Zn5Cd3S2Se4Te2 (Cm)

This crystal was modelled from Cd4SSe2Te (Amm2; itself made from CdSe by substitution) by replacing 62.5% of the Cd by Zn in an ordered pattern.

Method
We optimised the atoms and lattice with plane-wave HSE06 in VASP, keeping the symmetry. For comparison we relaxed it with r2SCAN (VASP).

Computing times, on virtual CPUs of a shared AMD EPYC server
Method | k-points | One run
HSE06 (VASP) | 2×2×2 | 7.8 min on 16 CPUs
r2SCAN (VASP) | 4×4×4 | 7.1 min on 16 CPUs
r2SCAN+rVV10 (VASP) | 4×4×4 | 16 min on 12 CPUs
B3LYP (VASP) | 2×2×2 | 5 min on 16 CPUs
One run is the wall time to compute the 16-atom cell from scratch, at fixed geometry with those k-points, plus any analysis of its bands, orbitals and charges, which differs between methods. Semilocal runs correct the energies, forces and stresses of HSE06 (VASP) for a coarse k-mesh, and a single run's time leaves them out.

Spin-orbit coupling is left out of the properties listed below, though the crystal holds Te. The formation energy's elemental references include the S8 molecule. The HSE06 k-mesh is coarse, which can put its gap about 0.05 eV off.

Structure
The crystal is monoclinic (Cm). Its primitive cell in fractional coordinates:
a, b, c = 8.381, 8.36, 8.36 Å; α, β, γ = 120.14°, 120.23°, 89.61°
S 0.8927 0.6316 0.7611
S 0.887 0.1376 0.2494
Se 0.871 0.6087 0.2395
Se 0.871 0.1315 0.7623
Se 0.3613 0.6138 0.7469
Se 0.3613 0.1144 0.2475
Zn 0.9937 0.9944 0.0016
Zn 0.9937 0.4921 0.4993
Zn 0.5112 0.5107 0.002
Zn 0.5112 0.0092 0.5005
Zn 0.983 0.4997 0.9833
Cd 0.9794 0.9965 0.483
Cd 0.5146 0.9982 0.0164
Cd 0.5176 0.4999 0.5177
Te 0.3818 0.133 0.7488
Te 0.3694 0.6286 0.2408

Properties
Band gap (eV): HSE06 gives 1.39, r2SCAN gives 0.90
Formation energy (eV/atom): HSE06 gives −0.728, r2SCAN gives −0.718
Volume per atom (Å³): HSE06 gives 25.83, r2SCAN gives 25.54

In HSE06 the gap is direct in this ordered cell; the valence edge is mainly Te p and Se p. Local-orbital LDA in the program GPAW disagrees on the band gap, giving 0.25 eV. vdW-DF3-opt1 typically makes a semiconductor's gap 1.2 eV too narrow. VdW-DF3-opt1 in the program Quantum ESPRESSO disagrees on the band gap, giving 0.25 eV.

Stability
At 0 K, the machine-learned potential MACE-MPA-0 finds no imaginary vibration at the zone centre. Its HSE06 energy of mixing from Cd4SSe2Te and Zn4SSe2Te in the Amm2 structure is +17 meV/atom.